Relaxed structures from a DFT study of Mn on Zr's site in ZrO2 (Pca21)

They can include metastable forms and reference structures, such as a clean host or a free molecule. Learned potentials proposed many of the starting structures, and made any amorphous part.

A periodic cell (MnO64Zr31, atomic moments summing to 2.9 μB), relaxed in r2SCAN:
96
Lattice="10.5722 0 0 5.2861 -10.1442 0 5.2861 0 -10.1948" pbc="T T T"
Zr 15.993 -8.95 -10.188
Zr 13.375 -6.219 -10.16
Zr 10.733 -3.891 -10.192
Zr 8.055 -1.19 -10.179
Zr 18.682 -6.322 -10.148
Mn 10.97 -8.834 -9.998
O 20.042 -9.865 -9.059
O 14.657 -9.952 -8.914
O 12.013 -5.228 -8.879
O 17.307 -5.249 -8.905
O 9.373 -4.858 -8.882
O 14.651 -4.864 -8.896
O 12.026 -0.155 -8.913
O 6.724 -0.069 -8.946
O 11.272 -7.914 -8.392
O 16.579 -7.925 -8.383
O 6.028 -2.824 -8.412
O 11.303 -2.845 -8.403
O 8.631 -2.163 -8.377
O 13.937 -2.133 -8.351
O 8.637 -7.215 -8.309
O 13.934 -7.237 -8.347
Zr 18.365 -8.939 -7.668
Zr 10.428 -1.171 -7.652
Zr 5.131 -1.123 -7.715
Zr 13.093 -8.932 -7.625
Zr 10.409 -6.205 -7.604
Zr 15.711 -6.241 -7.625
Zr 7.766 -3.873 -7.633
Zr 13.06 -3.845 -7.619
O 9.16 -9.941 -6.414
O 14.445 -9.948 -6.379
O 6.514 -0.173 -6.396
O 11.803 -0.179 -6.364
O 6.486 -5.238 -6.348
O 11.778 -5.222 -6.335
O 9.126 -4.883 -6.341
O 14.418 -4.876 -6.342
O 4.576 -2.173 -5.85
O 9.861 -2.194 -5.864
O 7.222 -7.95 -5.837
O 12.494 -7.929 -5.838
O 9.862 -7.256 -5.799
O 15.145 -7.269 -5.822
O 7.206 -2.875 -5.825
O 12.492 -2.857 -5.821
Zr 10.728 -8.965 -5.103
Zr 16.025 -8.966 -5.1
Zr 8.076 -6.266 -5.074
Zr 13.382 -6.247 -5.072
Zr 5.428 -3.862 -5.081
Zr 10.719 -3.857 -5.052
Zr 8.097 -1.184 -5.109
Zr 13.388 -1.17 -5.111
O 14.644 -9.961 -3.857
O 9.337 -9.953 -3.828
O 6.705 -5.264 -3.793
O 12.007 -5.26 -3.801
O 9.358 -4.918 -3.802
O 14.656 -4.906 -3.784
O 6.7 -0.202 -3.832
O 11.999 -0.206 -3.785
O 11.254 -7.955 -3.29
O 5.996 -7.948 -3.295
O 13.928 -7.277 -3.253
O 5.993 -2.879 -3.268
O 3.352 -2.223 -3.313
O 8.657 -2.245 -3.348
O 8.598 -7.273 -3.229
O 11.28 -2.891 -3.25
Zr 13.03 -8.979 -2.556
Zr 7.769 -3.888 -2.553
Zr 5.089 -1.192 -2.555
Zr 7.706 -8.971 -2.51
Zr 5.134 -6.3 -2.514
Zr 10.402 -6.27 -2.539
Zr 13.052 -3.905 -2.537
Zr 10.376 -1.154 -2.506
O 8.92 -0.024 -1.425
O 9.054 -10.004 -1.267
O 11.777 -5.268 -1.254
O 9.133 -4.89 -1.254
O 6.377 -0.17 -1.258
O 6.499 -5.29 -1.236
O 3.856 -4.995 -1.232
O 1.04 -0.039 -1.209
O 1.916 -2.852 -0.763
O 7.197 -2.881 -0.751
O 12.492 -7.956 -0.728
O 9.814 -7.28 -0.727
O 4.53 -2.239 -0.749
O 9.841 -2.236 -0.725
O 7.197 -7.987 -0.589
O 4.655 -7.466 -0.627
Zr 10.738 -3.891 -0.007
Zr 8.068 -1.184 -0.014

A periodic cell (MnO64Zr31, charge +2, atomic moments summing to 1.2 μB), relaxed in r2SCAN:
96
Lattice="10.5722 0 0 5.2861 -10.1442 0 5.2861 0 -10.1948" pbc="T T T"
Zr 16.005 -8.947 -10.177
Zr 13.376 -6.233 -10.151
Zr 10.728 -3.903 -10.187
Zr 15.992 -3.867 -10.191
Zr 8.083 -1.214 -10.177
Zr 18.586 -6.26 -10.106
Mn 11.006 -8.965 -9.957
O 20.091 -9.893 -9.07
O 14.681 -9.953 -8.912
O 12.005 -5.244 -8.877
O 17.283 -5.22 -8.885
O 9.359 -4.863 -8.887
O 14.64 -4.864 -8.894
O 6.747 -0.083 -8.93
O 12.053 -0.138 -8.905
O 11.276 -7.944 -8.384
O 16.603 -7.887 -8.413
O 6.036 -2.813 -8.414
O 11.304 -2.845 -8.42
O 8.652 -2.16 -8.379
O 13.945 -2.14 -8.371
O 8.646 -7.216 -8.331
O 13.945 -7.237 -8.345
Zr 18.366 -8.925 -7.652
Zr 5.133 -1.138 -7.69
Zr 13.113 -8.923 -7.608
Zr 10.415 -6.211 -7.607
Zr 15.703 -6.229 -7.612
Zr 7.777 -3.852 -7.622
Zr 13.057 -3.845 -7.628
Zr 10.449 -1.167 -7.641
O 9.158 -9.935 -6.416
O 14.457 -9.939 -6.375
O 6.522 -0.167 -6.392
O 6.497 -5.229 -6.346
O 11.783 -5.224 -6.331
O 9.139 -4.878 -6.347
O 14.417 -4.867 -6.344
O 11.8 -0.165 -6.347
O 7.201 -7.927 -5.853
O 4.561 -2.165 -5.854
O 9.85 -2.195 -5.863
O 12.484 -7.92 -5.837
O 9.845 -7.259 -5.816
O 15.134 -7.256 -5.811
O 7.197 -2.859 -5.831
O 12.478 -2.841 -5.84
Zr 10.72 -8.966 -5.108
Zr 16.018 -8.956 -5.097
Zr 8.08 -6.254 -5.089
Zr 13.365 -6.235 -5.087
Zr 10.723 -3.857 -5.063
Zr 5.427 -3.845 -5.101
Zr 8.093 -1.17 -5.119
Zr 13.372 -1.16 -5.112
O 14.634 -9.956 -3.854
O 9.328 -9.946 -3.826
O 6.697 -5.258 -3.801
O 12.008 -5.259 -3.783
O 9.353 -4.903 -3.801
O 14.644 -4.875 -3.801
O 6.688 -0.207 -3.832
O 11.992 -0.198 -3.759
O 6.01 -7.927 -3.292
O 11.256 -7.934 -3.297
O 13.958 -7.288 -3.253
O 5.993 -2.875 -3.276
O 11.287 -2.874 -3.256
O 3.346 -2.229 -3.321
O 8.654 -2.235 -3.341
O 8.603 -7.285 -3.248
Zr 13.024 -8.996 -2.573
Zr 5.143 -6.232 -2.6
Zr 5.085 -1.182 -2.561
Zr 7.712 -8.972 -2.492
Zr 10.393 -6.246 -2.532
Zr 7.765 -3.885 -2.546
Zr 13.048 -3.907 -2.518
Zr 10.364 -1.141 -2.511
O 14.22 -10.13 -1.408
O 9.055 -10.018 -1.266
O 6.387 -0.165 -1.259
O 6.469 -5.334 -1.232
O 11.744 -5.252 -1.234
O 3.846 -5.082 -1.238
O 9.112 -4.899 -1.25
O 1.036 -0.059 -1.169
O 1.907 -2.858 -0.756
O 7.189 -2.89 -0.755
O 4.515 -2.276 -0.781
O 9.819 -2.235 -0.754
O 12.552 -7.936 -0.742
O 9.822 -7.29 -0.736
O 7.203 -8.012 -0.565
O 4.712 -7.653 -0.618
Zr 8.066 -1.185 -0.018

A periodic cell (MnO128Zr63, charge +3), relaxed in r2SCAN:
192
Lattice="0 10.1442 10.1948 0 10.1442 -10.1948 -10.5722 10.1442 0" pbc="T T T"
O -0.866 10.398 -9.264
O -3.867 15.027 -8.903
O -6.505 15.388 -8.911
O -1.866 12.988 -8.412
O -7.176 18.069 -8.358
Zr -0.087 8.951 -7.706
Zr -2.86 11.402 -7.597
Zr -5.468 14.038 -7.626
Zr -8.084 16.362 -7.649
O -1.394 10.337 -6.533
O -4.067 15.026 -6.363
O -6.714 15.395 -6.359
O -9.321 20.099 -6.387
O -0.69 7.973 -5.873
O -0.738 12.988 -5.885
O -8.683 22.518 -5.932
O -3.387 12.337 -5.824
O -6.011 13.014 -5.815
O -8.64 17.4 -5.844
O -3.362 17.41 -5.845
O -5.986 18.087 -5.814
Zr -2.477 8.968 -5.155
Zr -5.158 11.304 -5.078
Zr -7.772 14.019 -5.108
Zr -2.483 14.03 -5.096
Zr -10.415 16.424 -5.131
Zr -5.127 16.391 -5.09
Zr -7.761 19.082 -5.099
Zr -10.398 21.456 -5.134
O -1.23 10.317 -3.898
O -1.22 5.282 -3.834
O -3.869 9.931 -3.831
O -6.523 10.334 -3.785
O -9.166 15.014 -3.83
O -3.867 15.003 -3.82
O -6.514 15.372 -3.817
O -1.22 15.361 -3.833
O -9.155 20.083 -3.835
O -3.866 20.069 -3.824
O -6.509 20.456 -3.812
O -9.144 25.16 -3.817
O -1.903 18.032 -3.353
O -1.938 7.928 -3.334
O -4.594 12.315 -3.271
O -7.253 13.007 -3.256
O -1.936 12.996 -3.296
O -9.86 17.38 -3.282
O -4.577 17.382 -3.278
O -7.231 18.063 -3.285
O -9.86 22.466 -3.328
O -7.226 23.142 -3.302
Zr -0.141 3.929 -2.667
Zr -5.456 8.934 -2.552
Zr -0.178 8.941 -2.589
Zr -2.817 11.306 -2.567
Zr -5.451 14.014 -2.55
Zr -0.157 14.001 -2.561
Zr -8.085 16.386 -2.556
Zr -2.807 16.366 -2.578
Zr -5.461 19.087 -2.552
Zr -8.097 21.446 -2.556
Zr -2.794 6.243 -2.539
Zr -8.089 11.341 -2.51
O -1.704 20.206 -1.461
O -1.411 5.013 -1.258
O -4.098 9.943 -1.27
O -1.439 10.285 -1.309
O -4.076 15.002 -1.27
O -6.711 15.38 -1.269
O -1.43 15.385 -1.279
O -9.385 20.059 -1.267
O -4.193 20.115 -1.252
O -6.77 20.445 -1.255
O -9.353 25.167 -1.275
O -6.804 10.254 -1.243
O -9.37 14.891 -1.243
O -0.744 7.852 -0.8
O -6.049 12.966 -0.758
O -3.368 17.392 -0.785
O -8.669 27.615 -0.785
O -3.331 7.215 -0.723
O -5.974 7.926 -0.722
O -3.358 12.322 -0.736
O -0.716 13.002 -0.74
O -8.645 17.335 -0.725
O -6.024 18.06 -0.742
O -0.717 18.064 -0.724
O -8.649 22.47 -0.749
O -3.283 22.469 -0.739
O -5.989 23.15 -0.747
O -0.58 2.326 -0.613
O -8.608 12.216 -0.539
Zr -5.134 6.234 -0.012
Zr -2.479 8.94 -0.017
Zr -5.112 11.315 0.005
Zr -7.733 14.048 0.032
Zr -2.483 14.018 -0.005
Zr -10.407 16.367 -0.004
Zr -5.128 16.385 -0.017
Zr -7.777 19.065 0.001
Zr -2.548 19.057 -0.038
Zr -10.407 21.457 -0.011
Zr -5.149 21.461 0.006
Zr -7.769 24.152 -0.011
Zr -10.407 26.508 -0.023
Zr -2.588 3.887 0.063
Zr -7.716 8.883 0.075
Mn -10.192 11.393 0.15
O -1.199 10.308 1.25
O -1.23 5.242 1.279
O -3.822 9.949 1.277
O -9.039 9.994 1.293
O -6.424 10.3 1.309
O -9.156 14.987 1.309
O -3.844 15.049 1.282
O -6.498 15.384 1.277
O -1.208 15.42 1.277
O -9.123 20.092 1.297
O -3.76 20.174 1.285
O -6.466 20.445 1.292
O -9.144 25.159 1.269
O -9.837 12.303 1.631
O -4.558 7.252 1.805
O -1.912 7.946 1.8
O -4.561 12.346 1.8
O -7.205 13.015 1.823
O -1.922 13.028 1.82
O -9.856 17.394 1.788
O -4.524 17.456 1.757
O -7.202 18.073 1.828
O -1.884 18.178 1.814
O -9.859 22.465 1.828
O -4.558 22.539 1.789
O -7.214 23.146 1.819
O -9.807 27.561 1.776
Zr -0.146 8.957 2.539
Zr -2.787 11.326 2.531
Zr -0.158 14.022 2.541
Zr -2.781 16.431 2.531
Zr -0.178 3.947 2.582
Zr -2.804 6.282 2.554
Zr -5.387 8.936 2.568
Zr -7.978 11.299 2.567
Zr -5.422 14.034 2.562
Zr -8.094 16.404 2.566
Zr -5.437 19.086 2.566
Zr -8.088 21.463 2.564
O -1.419 5.237 3.812
O -4.045 9.966 3.826
O -6.685 10.314 3.844
O -1.407 10.338 3.797
O -9.373 15.047 3.846
O -4.06 15.049 3.826
O -6.712 15.393 3.827
O -1.425 15.406 3.819
O -4.079 20.116 3.829
O -6.722 20.461 3.849
O -9.35 25.171 3.818
O -9.358 20.088 3.878
O -0.721 7.937 4.326
O -3.362 17.427 4.335
O -3.352 12.341 4.363
O -6.01 13 4.351
O -0.694 13.034 4.396
O -8.642 17.414 4.369
O -6.001 18.092 4.373
O -8.641 22.463 4.394
Zr -2.471 8.967 5.066
Zr -5.119 11.32 5.103
Zr -7.772 14.03 5.09
Zr -2.486 14.031 5.087
Zr -10.415 16.424 5.124
Zr -5.123 16.4 5.106
Zr -7.779 19.099 5.129
Zr -10.418 21.469 5.106
O -1.219 10.319 6.325
O -3.847 15.022 6.383
O -6.502 15.385 6.368
O -9.149 20.072 6.512
O -4.585 12.332 6.904
O -1.889 13.013 6.928
O -9.87 17.396 6.921
O -4.558 17.381 6.936
O -7.192 18.062 6.898
O -9.852 22.476 6.973
Zr -2.825 11.312 7.611
Zr -5.46 14.023 7.629
Zr -8.097 16.39 7.627
Zr -0.254 8.944 7.659
O -4.09 15.008 8.935
O -6.729 15.39 8.925
O -9.678 20.352 9.121

A periodic cell (MnO128Zr63, charge +1, atomic moments summing to 3.8 μB), relaxed in r2SCAN:
192
Lattice="0 10.1442 10.1948 0 10.1442 -10.1948 -10.5722 10.1442 0" pbc="T T T"
O -1.046 10.372 -9.063
O -3.855 15.038 -8.908
O -6.497 15.405 -8.904
O -7.228 18.115 -8.369
O -1.929 13.059 -8.333
Zr -0.147 8.977 -7.681
Zr -2.782 11.354 -7.653
Zr -5.454 14.032 -7.629
Zr -8.086 16.395 -7.641
O -1.41 10.335 -6.421
O -4.073 15.031 -6.361
O -6.722 15.393 -6.354
O -9.333 20.101 -6.381
O -0.703 7.966 -5.838
O -3.354 12.329 -5.83
O -6 13.024 -5.805
O -0.707 13.019 -5.817
O -8.64 17.401 -5.82
O -3.363 17.411 -5.832
O -6 18.088 -5.825
O -8.643 22.496 -5.829
Zr -2.475 8.965 -5.12
Zr -5.126 11.319 -5.096
Zr -7.777 14.018 -5.09
Zr -2.486 14.024 -5.093
Zr -10.418 16.418 -5.106
Zr -5.128 16.395 -5.088
Zr -7.767 19.095 -5.096
Zr -10.405 21.464 -5.107
O -1.204 5.258 -3.806
O -3.866 9.946 -3.822
O -6.516 10.34 -3.803
O -1.224 10.323 -3.846
O -9.161 15.02 -3.81
O -3.861 15.023 -3.813
O -6.51 15.384 -3.81
O -1.216 15.377 -3.814
O -9.152 20.093 -3.823
O -3.858 20.083 -3.818
O -6.504 20.469 -3.808
O -9.144 25.167 -3.809
O -1.936 7.935 -3.295
O -4.587 12.329 -3.272
O -1.941 13.009 -3.273
O -9.861 17.398 -3.271
O -4.585 17.399 -3.271
O -7.224 18.085 -3.276
O -1.917 18.056 -3.332
O -9.868 22.465 -3.276
O -7.22 23.167 -3.271
O -7.252 13.019 -3.23
Zr -0.133 3.878 -2.603
Zr -5.451 8.954 -2.558
Zr -0.174 8.951 -2.566
Zr -2.815 11.321 -2.555
Zr -8.09 16.402 -2.554
Zr -2.802 16.399 -2.557
Zr -8.092 21.464 -2.55
Zr -2.788 6.244 -2.53
Zr -8.134 11.313 -2.523
Zr -5.459 14.02 -2.547
Zr -0.165 14.016 -2.549
Zr -5.45 19.104 -2.542
O -1.595 20.291 -1.406
O -4.089 9.952 -1.266
O -6.757 10.321 -1.253
O -1.439 10.309 -1.284
O -9.36 14.976 -1.251
O -4.086 15.013 -1.259
O -6.711 15.409 -1.262
O -1.439 15.38 -1.267
O -9.374 20.085 -1.267
O -4.142 20.134 -1.26
O -6.747 20.467 -1.257
O -9.358 25.168 -1.265
O -1.408 5.1 -1.248
O -0.732 7.898 -0.761
O -3.364 17.417 -0.751
O -8.644 27.573 -0.75
O -0.545 2.539 -0.657
O -3.34 7.236 -0.716
O -5.992 7.957 -0.72
O -3.375 12.336 -0.729
O -6.07 12.992 -0.724
O -0.72 13.011 -0.722
O -8.639 17.379 -0.721
O -0.724 18.044 -0.733
O -6.009 18.09 -0.723
O -8.636 22.48 -0.725
O -3.244 22.475 -0.71
O -5.968 23.17 -0.723
O -8.75 12.317 -0.575
Zr -5.131 6.254 -0.004
Zr -7.758 8.938 0.003
Zr -2.484 8.953 -0.007
Zr -5.126 11.32 0.007
Zr -2.49 14.028 0.002
Zr -7.749 14.081 0.032
Zr -10.405 16.392 0.004
Zr -5.112 16.409 -0.011
Zr -7.771 19.091 0.001
Zr -2.48 19.107 -0.021
Zr -10.407 21.467 -0.005
Zr -5.128 21.472 0.01
Zr -7.764 24.174 -0.001
Zr -10.411 26.533 -0.01
Zr -2.519 3.892 0.072
Mn -10.124 11.288 0.267
O -1.207 5.258 1.291
O -9.098 10.036 1.276
O -3.848 9.959 1.278
O -6.48 10.334 1.302
O -1.211 10.324 1.262
O -9.147 15.026 1.306
O -3.851 15.046 1.29
O -6.502 15.405 1.279
O -1.21 15.417 1.288
O -9.132 20.105 1.286
O -3.805 20.136 1.282
O -6.474 20.467 1.282
O -9.136 25.173 1.286
O -4.578 7.264 1.82
O -1.929 7.954 1.814
O -9.877 12.303 1.833
O -4.574 12.348 1.815
O -7.219 13.049 1.843
O -1.93 13.03 1.827
O -9.853 17.412 1.806
O -4.555 17.425 1.808
O -7.211 18.099 1.838
O -1.918 18.145 1.842
O -9.86 22.477 1.826
O -4.554 22.506 1.813
O -7.207 23.16 1.82
O -9.834 27.582 1.796
Zr -0.156 8.964 2.538
Zr -2.8 11.329 2.544
Zr -0.161 3.904 2.579
Zr -2.801 6.276 2.566
Zr -5.429 8.957 2.557
Zr -8.021 11.355 2.599
Zr -5.428 14.044 2.562
Zr -0.156 14.031 2.551
Zr -8.091 16.418 2.571
Zr -2.79 16.419 2.551
Zr -5.431 19.105 2.557
Zr -8.084 21.471 2.55
O -1.429 5.251 3.834
O -4.062 9.966 3.827
O -6.696 10.328 3.85
O -1.415 10.334 3.806
O -9.36 15.045 3.85
O -4.061 15.038 3.839
O -6.704 15.409 3.834
O -1.426 15.406 3.837
O -9.348 20.093 3.843
O -4.058 20.106 3.825
O -6.703 20.476 3.833
O -9.359 25.18 3.833
O -0.712 7.943 4.336
O -3.346 12.338 4.379
O -5.999 13.015 4.366
O -0.703 13.029 4.381
O -8.635 17.412 4.386
O -3.354 17.415 4.367
O -5.987 18.104 4.383
O -8.633 22.475 4.362
Zr -2.468 8.959 5.087
Zr -5.116 11.325 5.109
Zr -7.761 14.047 5.106
Zr -2.475 14.033 5.103
Zr -10.422 16.419 5.128
Zr -5.115 16.407 5.108
Zr -7.763 19.111 5.106
Zr -10.41 21.466 5.086
O -1.207 10.328 6.339
O -3.843 15.032 6.392
O -6.497 15.399 6.379
O -9.142 20.088 6.425
O -4.575 12.339 6.922
O -1.899 13.019 6.941
O -9.864 17.404 6.931
O -4.564 17.394 6.943
O -7.205 18.088 6.917
O -9.839 22.485 6.894
Zr -2.794 11.305 7.631
Zr -5.444 14.03 7.645
Zr -8.102 16.399 7.639
Zr -0.189 8.982 7.687
O -4.075 15.023 8.941
O -6.718 15.403 8.932
O -9.467 20.189 9.02

A periodic cell (MnO128Zr63, charge -1, atomic moments summing to 3.8 μB), relaxed in r2SCAN:
192
Lattice="0 10.1442 10.1948 0 10.1442 -10.1948 -10.5722 10.1442 0" pbc="T T T"
O -1.188 10.435 -9.026
O -3.867 15.023 -8.926
O -6.508 15.414 -8.919
O -7.249 18.129 -8.354
O -1.958 13.074 -8.309
Zr -0.16 9.031 -7.732
Zr -2.796 11.336 -7.686
Zr -5.454 14.037 -7.653
Zr -8.098 16.416 -7.646
O -1.406 10.349 -6.418
O -4.077 15.029 -6.374
O -6.724 15.397 -6.368
O -9.336 20.085 -6.4
O -0.702 7.967 -5.848
O -3.343 12.326 -5.82
O -5.993 13.027 -5.814
O -0.696 13.058 -5.754
O -8.634 17.393 -5.805
O -3.364 17.409 -5.842
O -5.999 18.095 -5.833
O -8.588 22.443 -5.735
Zr -2.46 8.967 -5.133
Zr -5.12 11.324 -5.111
Zr -7.777 14.026 -5.089
Zr -2.487 14.03 -5.096
Zr -10.426 16.412 -5.098
Zr -5.128 16.398 -5.106
Zr -7.769 19.104 -5.118
Zr -10.393 21.477 -5.127
O -1.219 10.334 -3.852
O -1.205 5.239 -3.804
O -3.857 9.948 -3.836
O -6.506 10.325 -3.826
O -9.15 15.018 -3.808
O -3.863 15.029 -3.821
O -6.505 15.395 -3.821
O -1.212 15.391 -3.812
O -9.155 20.091 -3.837
O -3.863 20.087 -3.833
O -6.51 20.474 -3.827
O -9.141 25.171 -3.807
O -1.931 7.94 -3.302
O -4.587 12.325 -3.276
O -1.953 13.03 -3.253
O -9.869 17.401 -3.271
O -4.587 17.402 -3.282
O -7.232 18.09 -3.284
O -1.926 18.061 -3.334
O -9.883 22.459 -3.256
O -7.228 23.179 -3.256
O -7.242 13.019 -3.245
Zr -5.445 8.955 -2.565
Zr -0.169 8.961 -2.576
Zr -2.81 11.322 -2.568
Zr -5.466 14.02 -2.554
Zr -0.166 14.026 -2.553
Zr -8.096 16.39 -2.558
Zr -2.802 16.404 -2.56
Zr -5.46 19.1 -2.565
Zr -8.1 21.471 -2.569
Zr -0.156 3.834 -2.519
Zr -2.79 6.238 -2.55
Zr -8.132 11.289 -2.528
O -1.534 20.344 -1.391
O -1.424 5.196 -1.259
O -4.061 9.947 -1.283
O -6.681 10.346 -1.277
O -1.429 10.323 -1.293
O -9.356 15.008 -1.26
O -4.085 15.019 -1.269
O -6.724 15.394 -1.271
O -1.437 15.394 -1.269
O -9.367 20.093 -1.285
O -4.128 20.11 -1.28
O -6.74 20.47 -1.278
O -9.362 25.16 -1.266
O -0.721 7.931 -0.75
O -3.347 7.252 -0.734
O -5.998 7.955 -0.738
O -3.361 12.333 -0.732
O -6.026 13.014 -0.721
O -0.717 13.024 -0.719
O -8.646 17.398 -0.732
O -3.362 17.413 -0.749
O -6.009 18.089 -0.735
O -0.71 18.072 -0.73
O -8.638 22.475 -0.726
O -3.36 22.463 -0.723
O -6 23.174 -0.727
O -8.61 27.509 -0.696
O -0.685 2.787 -0.645
O -8.706 12.284 -0.646
Zr -2.461 3.838 0.017
Zr -5.126 6.25 -0.018
Zr -7.789 8.985 -0.035
Zr -2.483 8.956 -0.019
Zr -5.124 11.319 -0.015
Zr -7.779 14.019 0.003
Zr -2.488 14.033 -0.006
Zr -10.415 16.386 -0.007
Zr -5.125 16.399 -0.015
Zr -7.776 19.095 -0.015
Zr -2.481 19.128 -0.038
Zr -10.41 21.472 -0.02
Zr -5.142 21.474 -0.012
Zr -7.773 24.182 -0.008
Zr -10.405 26.549 -0.004
Mn -10.306 11.462 0.166
O -9.184 10.057 1.212
O -1.223 5.28 1.28
O -3.865 9.958 1.263
O -6.51 10.336 1.268
O -1.222 10.331 1.252
O -9.148 15.028 1.285
O -3.852 15.043 1.278
O -6.503 15.405 1.271
O -1.217 15.42 1.286
O -9.149 20.103 1.259
O -3.859 20.108 1.261
O -6.507 20.47 1.269
O -9.146 25.176 1.291
O -4.587 7.264 1.808
O -1.942 7.957 1.81
O -4.579 12.342 1.815
O -7.213 13.043 1.835
O -1.937 13.032 1.822
O -9.86 17.409 1.807
O -4.57 17.413 1.813
O -7.219 18.097 1.821
O -1.929 18.154 1.822
O -9.869 22.48 1.815
O -4.582 22.481 1.821
O -7.22 23.17 1.814
O -9.86 27.586 1.813
O -9.845 12.365 2.046
Zr -2.812 6.25 2.533
Zr -5.457 8.962 2.534
Zr -0.165 8.96 2.523
Zr -8.086 11.348 2.549
Zr -2.809 11.33 2.533
Zr -5.439 14.044 2.544
Zr -0.162 14.038 2.546
Zr -8.09 16.4 2.547
Zr -2.792 16.427 2.538
Zr -5.44 19.109 2.533
Zr -8.093 21.473 2.529
Zr -0.169 3.915 2.58
O -1.439 5.276 3.842
O -4.069 9.962 3.81
O -6.699 10.336 3.823
O -1.422 10.331 3.794
O -9.35 15.039 3.848
O -4.061 15.041 3.823
O -6.705 15.412 3.824
O -1.433 15.411 3.833
O -9.351 20.1 3.796
O -4.055 20.103 3.808
O -6.705 20.481 3.814
O -9.37 25.182 3.834
O -0.702 7.954 4.343
O -8.637 22.485 4.349
O -3.346 12.334 4.367
O -5.98 13.037 4.372
O -0.709 13.028 4.367
O -8.635 17.412 4.37
O -3.349 17.416 4.361
O -5.983 18.103 4.364
Zr -2.475 8.955 5.077
Zr -5.123 11.327 5.086
Zr -7.758 14.04 5.106
Zr -2.473 14.031 5.097
Zr -10.413 16.417 5.118
Zr -5.117 16.404 5.092
Zr -7.761 19.111 5.082
Zr -10.409 21.462 5.066
O -1.215 10.333 6.327
O -9.148 20.116 6.328
O -3.849 15.03 6.371
O -6.492 15.401 6.373
O -4.592 12.332 6.909
O -1.934 13.018 6.934
O -9.86 17.407 6.933
O -4.568 17.396 6.923
O -7.214 18.093 6.907
O -9.862 22.465 6.904
Zr -2.805 11.306 7.634
Zr -5.441 14.029 7.642
Zr -0.161 8.998 7.664
Zr -8.094 16.407 7.65
O -4.067 15.023 8.917
O -6.71 15.397 8.92
O -9.265 19.991 8.854
